Ag2ZnSnS4 (Aem2)

This crystal was built from Ag2ZnSnS4 (I-42m) by rearranging the Zn and Ag atoms into a pattern of space group Aem2.

How was it computed?
VASP relaxed the cell in PBEsol, with PBE PAW potentials (S, Zn, Ag, Sn_d), a 450 eV cutoff, Gaussian smearing of 0.02 eV. That geometry also served for the hybrid HSE06 (VASP).

Computing times, on virtual CPUs of a shared Intel Xeon server
Method | k-points | One run
PBEsol (VASP) | 4×4×3 | not given
r2SCAN (GPAW) | 4×4×3 | 6.5 min on 8 CPUs
TASK (GPAW) | 4×4×3 | 7.2 min on 8 CPUs
r2SCAN50 (VASP) | 2×2×2 | not given
HSE06 (VASP) | 2×2×2 | not given
One run is the wall time to compute the 16-atom cell from scratch, at fixed geometry with those k-points, plus any analysis of its bands, orbitals and charges, which differs between methods.

The formation energy's elemental references include the S8 molecule.

Where are the atoms?
data_Ag2ZnSnS4
_symmetry_space_group_name_H-M 'Aem2'
_symmetry_Int_Tables_number 39
_cell_length_a 8.058
_cell_length_b 7.985
_cell_length_c 11.11
_cell_angle_alpha 90
_cell_angle_beta 90
_cell_angle_gamma 90
loop_
_atom_site_label
_atom_site_fract_x
_atom_site_fract_y
_atom_site_fract_z
S1 0.4942 0.25 0.1113
S2 0.0064 0.25 0.1334
S3 0.2614 0.0047 0.38
Ag1 0.7426 0.25 0.2493
Zn1 0.5 0 0.4948
Ag2 0 0 0.0005
Sn1 0.253 0.25 0.2507

What is known of its stability?
At 0 K, the machine-learned potential MACE-MPA-0 finds no imaginary vibration in a supercell of 64 atoms. In PBEsol another ordering, of space group C2, lies 14 meV/atom lower.

What does the calculation predict?
Property | Method and value
Band gap (eV) | PBEsol gives 0.12, HSE06 gives 1.25
Formation energy (eV/atom) | PBEsol gives −0.383
Volume per atom (Å³) | PBEsol gives 22.34

The PBEsol gap is so narrow that the bands may be crossed or inverted. r2SCAN50 typically makes a semiconductor's gap 2.2 eV too wide. The hybrid r2SCAN50 in the program VASP disagrees on the band gap, giving 3.84 eV.

What has been measured?
A sample of this composition has been made, with a cell that fits I-4 (Mangelis et al., 2019).